Relaxed structures: Si2GeSn

In Si2GeSn, one Sn atom in 8 was replaced by Sb or Bi. All runs used one cell of 32 atoms, in which the atoms and the lattice relaxed.

Si2GeSn (Imm2), relaxed in r2SCAN:
{"group": "Imm2", "cell": {"a": 4.072, "b": 13.435, "c": 7.068}, "sites": [["Ge", "4d", 0, 0.0956, 0.6619], ["Si", "4d", 0, 0.1689, 0.3462], ["Si", "4d", 0, 0.3448, 0.3213], ["Sn", "4d", 0, 0.3977, 0.6707]]}

Sb substituting for Sn in Si2GeSn (Imm2), 1 in 8, relaxed in r2SCAN:
32
Lattice="-8.1769 0 0 -4.0884 -0.0002 7.063 4.0884 13.42 -0.0004" pbc="T T T"
Si -2.044 4.442 1.082
Si -6.133 4.457 1.087
Si -2.044 8.965 1.084
Si 2.044 8.962 1.085
Si -6.133 2.098 1.268
Si -2.044 2.077 1.292
Si -2.044 11.319 1.267
Si 2.044 11.313 1.321
Sn -4.086 5.332 2.326
Sn -0.002 5.332 2.326
Sn -4.086 8.087 2.325
Sn -0.002 8.087 2.325
Ge -8.167 1.288 2.379
Ge -4.099 1.288 2.379
Ge -4.067 12.152 2.37
Ge -0.022 12.152 2.37
Si -8.187 2.26 4.609
Si -4.078 2.26 4.609
Si -4.12 11.139 4.592
Si 0.032 11.139 4.592
Si -8.173 4.625 4.799
Si -4.092 4.625 4.799
Si -8.179 8.784 4.796
Si -4.086 8.784 4.796
Sn -10.221 1.385 5.865
Sn -6.133 1.424 5.87
Ge -6.133 5.427 5.912
Ge -2.044 5.419 5.912
Ge -6.133 8.001 5.913
Ge -2.044 7.994 5.911
Sb -2.044 12.036 5.863
Sn -6.133 12.061 5.875

Sb substituting for Sn in Si2GeSn (Imm2), 1 in 8, relaxed in PBEsol:
32
Lattice="-8.1605 0 0 -4.0803 -0.0005 7.0471 4.0803 13.3621 -0.0009" pbc="T T T"
Si -6.12 4.435 1.083
Si -2.04 4.418 1.076
Si -2.04 8.93 1.08
Si 2.04 8.926 1.079
Si -6.12 2.082 1.266
Si -2.04 2.058 1.292
Si -2.04 11.278 1.265
Si 2.04 11.272 1.321
Sn -4.077 5.305 2.32
Sn -0.004 5.305 2.32
Sn -4.078 8.055 2.318
Sn -0.002 8.055 2.318
Ge -8.149 1.283 2.375
Ge -4.091 1.283 2.375
Ge -4.058 12.103 2.366
Ge -0.023 12.103 2.366
Si -8.17 2.256 4.597
Si -4.071 2.256 4.597
Si -4.113 11.085 4.579
Si 0.033 11.085 4.579
Si -8.156 4.615 4.79
Si -4.085 4.615 4.79
Si -8.163 8.736 4.788
Si -4.077 8.736 4.788
Sn -10.201 1.384 5.849
Sb -2.04 11.978 5.848
Sn -6.12 1.418 5.856
Ge -6.12 5.407 5.9
Ge -2.04 5.396 5.9
Ge -6.12 7.966 5.901
Ge -2.04 7.956 5.898
Sn -6.12 12.007 5.86

Bi substituting for Sn in Si2GeSn (Imm2), 1 in 8, relaxed in r2SCAN:
32
Lattice="-8.191 0 0 -4.0955 0.0026 7.0807 4.0955 13.4544 0.0048" pbc="T T T"
Si -6.143 4.466 1.088
Si -2.048 4.455 1.091
Si -2.048 8.986 1.085
Si 2.048 8.983 1.105
Si -6.143 2.102 1.273
Si -2.048 2.091 1.297
Si -2.048 11.347 1.274
Si 2.048 11.324 1.391
Sn -4.095 5.344 2.331
Sn -0.001 5.344 2.331
Sn -4.09 8.098 2.328
Sn -0.005 8.098 2.328
Ge -8.184 1.295 2.391
Ge -4.102 1.295 2.391
Ge -4.078 12.182 2.387
Ge -0.017 12.182 2.387
Si -8.21 2.284 4.622
Si -4.077 2.284 4.622
Si -4.179 11.144 4.58
Si 0.084 11.144 4.58
Si -8.194 4.649 4.81
Si -4.093 4.649 4.81
Si -8.183 8.797 4.801
Si -4.104 8.797 4.801
Sn -10.239 1.391 5.882
Sn -6.143 1.486 5.882
Ge -6.143 5.436 5.931
Ge -2.048 5.448 5.931
Ge -6.143 8.011 5.93
Ge -2.048 8.031 5.932
Sn -6.143 12.096 5.895
Bi -2.048 12.072 5.883

Bi substituting for Sn in Si2GeSn (Imm2), 1 in 8, relaxed in PBEsol:
32
Lattice="-8.1774 0 0 -4.0887 0.0025 7.0616 4.0887 13.3954 0.0047" pbc="T T T"
Si -6.133 4.444 1.084
Si -2.044 4.429 1.086
Si 2.044 8.947 1.101
Si -2.044 8.951 1.08
Si -6.133 2.086 1.271
Si -2.044 2.07 1.296
Si -2.044 11.306 1.273
Si 2.044 11.283 1.392
Sn -4.087 5.317 2.322
Sn -0.002 5.317 2.322
Sn -4.082 8.065 2.32
Sn -0.006 8.065 2.32
Ge -8.169 1.29 2.386
Ge -4.097 1.29 2.386
Ge -4.069 12.134 2.381
Ge -0.02 12.134 2.381
Si -8.196 2.28 4.607
Si -4.07 2.28 4.607
Si -4.176 11.088 4.564
Si 0.088 11.088 4.564
Si -8.18 4.639 4.8
Si -4.086 4.639 4.8
Si -8.17 8.746 4.791
Si -4.096 8.746 4.791
Sn -10.222 1.391 5.864
Sn -6.133 1.479 5.863
Ge -6.133 5.413 5.917
Ge -2.044 5.427 5.916
Ge -6.133 7.973 5.915
Ge -2.044 7.994 5.918
Sn -6.133 12.043 5.879
Bi -2.044 12.009 5.864
